Relaxed structures: TiTa4Mn5

Films of TiTa4Mn5 with (110) faces were cut to different thicknesses. Each has the bulk's composition, and bare surfaces. The in-plane lattice was held at the bulk's, and all atoms relaxed.

TiTa4Mn5 (P4/mmm), relaxed in PBEsol:
{"group": "P4/mmm", "cell": {"a": 3.013, "c": 15.021}, "sites": [["Mn", "1d", 0.5, 0.5, 0.5], ["Mn", "2h", 0.5, 0.5, 0.0985], ["Mn", "2h", 0.5, 0.5, 0.2991], ["Ta", "2g", 0, 0, 0.1961], ["Ta", "2g", 0, 0, 0.3987], ["Ti", "1a", 0, 0, 0]]}

The (110) surface of TiTa4Mn5 (P4/mmm), 4.3 Å film, spin-polarized, relaxed in PBEsol:
20
Lattice="15.021 0 0 0 4.261 0 0 0 15.1305" pbc="T T F"
Ti 0 2.131 6.473
Ta 3.035 2.131 6.462
Ta 6.023 2.131 6.479
Ta 8.998 2.131 6.479
Ta 11.986 2.131 6.462
Mn 4.505 0 6.706
Mn 7.511 0 6.689
Mn 10.516 0 6.706
Mn 1.511 0 6.754
Mn 13.51 0 6.754
Mn 1.511 2.131 8.376
Mn 4.505 2.131 8.424
Mn 7.511 2.131 8.441
Mn 10.516 2.131 8.424
Mn 13.51 2.131 8.376
Ti 0 0 8.658
Ta 3.035 0 8.669
Ta 6.023 0 8.652
Ta 8.998 0 8.652
Ta 11.986 0 8.669

The (110) surface of TiTa4Mn5 (P4/mmm), 4.3 Å film, spin-polarized, relaxed in r2SCAN (doubtful):
20
Lattice="15.1127 0 0 0 4.29 0 0 0 15.1305" pbc="T T F"
Ti 0 2.145 6.436
Ta 3.043 2.145 6.386
Ta 6.061 2.145 6.365
Ta 9.052 2.145 6.365
Ta 12.07 2.145 6.386
Mn 1.572 0 6.681
Mn 4.568 0 6.674
Mn 7.556 0 6.669
Mn 10.545 0 6.674
Mn 13.541 0 6.681
Mn 1.572 2.145 8.45
Mn 13.541 2.145 8.45
Mn 4.568 2.145 8.456
Mn 7.556 2.145 8.462
Mn 10.545 2.145 8.456
Ti 0 0 8.694
Ta 3.043 0 8.745
Ta 12.07 0 8.745
Ta 6.061 0 8.766
Ta 9.052 0 8.766

The (110) surface of TiTa4Mn5 (P4/mmm), 6.4 Å film, spin-polarized, relaxed in PBEsol:
30
Lattice="15.021 0 0 0 4.261 0 0 0 17.261" pbc="T T F"
Ta 6.011 2.131 6.447
Ta 9.01 2.131 6.447
Ti 0 2.131 6.514
Ta 3.004 2.131 6.475
Ta 12.017 2.131 6.475
Mn 1.486 0 6.614
Mn 4.496 0 6.616
Mn 7.511 0 6.61
Mn 10.525 0 6.616
Mn 13.535 0 6.614
Ti 0 0 8.631
Ta 2.978 0 8.631
Ta 6.003 0 8.631
Ta 9.018 0 8.631
Ta 12.043 0 8.631
Mn 1.506 2.131 8.631
Mn 4.507 2.131 8.631
Mn 7.511 2.131 8.631
Mn 10.514 2.131 8.631
Mn 13.515 2.131 8.631
Mn 1.486 0 10.647
Mn 4.496 0 10.645
Mn 10.525 0 10.645
Mn 13.535 0 10.647
Mn 7.511 0 10.651
Ti 0 2.131 10.747
Ta 3.004 2.131 10.786
Ta 6.011 2.131 10.814
Ta 9.01 2.131 10.814
Ta 12.017 2.131 10.786

The (110) surface of TiTa4Mn5 (P4/mmm), 6.4 Å film, spin-polarized, relaxed in r2SCAN (doubtful):
30
Lattice="15.1127 0 0 0 4.29 0 0 0 17.261" pbc="T T F"
Ti 0 2.145 6.385
Ta 3.036 2.145 6.401
Ta 6.051 2.145 6.386
Ta 9.062 2.145 6.386
Ta 12.077 2.145 6.401
Mn 1.522 0 6.525
Mn 4.542 0 6.54
Mn 7.556 0 6.524
Mn 10.571 0 6.54
Mn 13.59 0 6.525
Ti 0 0 8.631
Ta 3.019 0 8.631
Ta 6.047 0 8.631
Ta 9.066 0 8.631
Ta 12.093 0 8.631
Mn 1.527 2.145 8.631
Mn 4.536 2.145 8.631
Mn 7.556 2.145 8.631
Mn 10.576 2.145 8.631
Mn 13.586 2.145 8.631
Mn 1.522 0 10.736
Mn 4.542 0 10.721
Mn 7.556 0 10.737
Mn 10.571 0 10.721
Mn 13.59 0 10.736
Ti 0 2.145 10.876
Ta 3.036 2.145 10.86
Ta 6.051 2.145 10.875
Ta 9.062 2.145 10.875
Ta 12.077 2.145 10.86

The (110) surface of TiTa4Mn5 (P4/mmm), 8.5 Å film, spin-polarized, relaxed in PBEsol:
40
Lattice="15.021 0 0 0 4.261 0 0 0 19.3915" pbc="T T F"
Ti 0 2.131 6.546
Ta 2.993 2.131 6.489
Ta 6.007 2.131 6.455
Ta 9.014 2.131 6.455
Ta 12.028 2.131 6.489
Mn 1.484 0 6.634
Mn 4.49 0 6.623
Mn 7.511 0 6.616
Mn 10.531 0 6.623
Mn 13.537 0 6.634
Ta 2.968 0 8.632
Ta 6 0 8.617
Ta 9.021 0 8.617
Ta 12.053 0 8.632
Mn 1.494 2.131 8.612
Mn 4.504 2.131 8.604
Mn 7.511 2.131 8.604
Mn 10.517 2.131 8.604
Mn 13.527 2.131 8.612
Ti 0 0 8.656
Ti 0 2.131 10.736
Mn 1.494 0 10.78
Mn 4.504 0 10.787
Mn 7.511 0 10.787
Mn 10.517 0 10.787
Mn 13.527 0 10.78
Ta 2.968 2.131 10.759
Ta 6 2.131 10.774
Ta 9.021 2.131 10.774
Ta 12.053 2.131 10.759
Ti 0 0 12.846
Mn 1.484 2.131 12.758
Mn 4.49 2.131 12.769
Mn 7.511 2.131 12.775
Mn 10.531 2.131 12.769
Mn 13.537 2.131 12.758
Ta 2.993 0 12.903
Ta 6.007 0 12.936
Ta 9.014 0 12.936
Ta 12.028 0 12.903

The (110) surface of TiTa4Mn5 (P4/mmm), 8.5 Å film, spin-polarized, relaxed in r2SCAN (doubtful):
40
Lattice="15.1127 0 0 0 4.29 0 0 0 19.3915" pbc="T T F"
Ti 0 2.145 6.441
Ta 3.027 2.145 6.434
Ta 6.044 2.145 6.41
Ta 9.069 2.145 6.41
Ta 12.086 2.145 6.434
Mn 1.501 0 6.501
Mn 4.529 0 6.514
Mn 7.556 0 6.488
Mn 10.584 0 6.514
Mn 13.612 0 6.501
Ta 2.999 0 8.646
Ta 6.044 0 8.632
Ta 9.069 0 8.632
Ta 12.114 0 8.646
Mn 1.524 2.145 8.579
Mn 4.539 2.145 8.585
Mn 7.556 2.145 8.58
Mn 10.573 2.145 8.585
Mn 13.588 2.145 8.579
Ti 0 0 8.665
Ti 0 2.145 10.727
Ta 2.999 2.145 10.746
Ta 12.114 2.145 10.746
Mn 1.524 0 10.812
Mn 4.539 0 10.806
Mn 7.556 0 10.812
Mn 10.573 0 10.806
Mn 13.588 0 10.812
Ta 6.044 2.145 10.76
Ta 9.069 2.145 10.76
Mn 1.501 2.145 12.891
Mn 4.529 2.145 12.877
Mn 7.556 2.145 12.904
Mn 10.584 2.145 12.877
Mn 13.612 2.145 12.891
Ti 0 0 12.951
Ta 3.027 0 12.958
Ta 6.044 0 12.981
Ta 9.069 0 12.981
Ta 12.086 0 12.958
